ScCuZr2O6 (I-42m)

ScCuZr2O6 was modelled from ScAgTi2O6 (I-42m; itself made from CaTiO3 by substitution) by replacing Ti by Zr, then replacing Ag by Cu.

Method
VASP relaxed the cell in PBEsol, with PBE PAW potentials (O, Sc_sv, Cu, Zr_sv), a 520 eV cutoff, Gaussian smearing of 0.02 eV. That geometry also served for r2SCAN (VASP) and RPBE (GPAW). A copy was also relaxed with the machine-learned potential SevenNet-l3i5.

Computing times, on virtual CPUs of a shared server
Method | k-points | One run
PBEsol (VASP) | 6×6×6 | not given
RPBE (GPAW) | 6×6×6 | 7.3 min on 2 CPUs
r2SCAN (VASP) | 6×6×6 | not given
SevenNet-l3i5 | n/a | under 1 s on 1 CPU
One run is the wall time to compute the 10-atom cell from scratch, at fixed geometry with those k-points, plus any analysis of its bands, orbitals and charges, which differs between methods.

A machine-learned potential finds that this structure, once disturbed, distorts and gains at least 242 meV per atom.

Structure
data_ScCuZr2O6
_symmetry_space_group_name_H-M 'I-42m'
_symmetry_Int_Tables_number 121
_cell_length_a 5.449
_cell_length_b 5.449
_cell_length_c 8.255
_cell_angle_alpha 90
_cell_angle_beta 90
_cell_angle_gamma 90
loop_
_atom_site_label
_atom_site_fract_x
_atom_site_fract_y
_atom_site_fract_z
O1 0.3374 0.3374 0.2936
O2 0 0.5 0
Sc1 0 0 0
Zr1 0 0.5 0.25
Cu1 0 0 0.5

Zr has 6 O at 2.06 to 2.07 Å; Sc has 4 O at 2.12 Å; Cu has 8 O at 2.72 to 2.73 Å.

Properties
Band gap (eV): PBEsol gives 0.59, r2SCAN gives 1.08, RPBE gives 0.76
Formation energy (eV/atom): PBEsol gives −2.724, SevenNet-l3i5 gives −2.602
Volume per atom (Å³): PBEsol gives 12.25, SevenNet-l3i5 gives 12.80
Harmonic-mean electron mass (m_e): PBEsol gives 0.452

In PBEsol the gap is indirect; the valence edge is mainly Cu d.

Stability
At 0 K, SevenNet-l3i5 finds it unstable, with imaginary vibration at the zone centre (down to 239i cm⁻¹).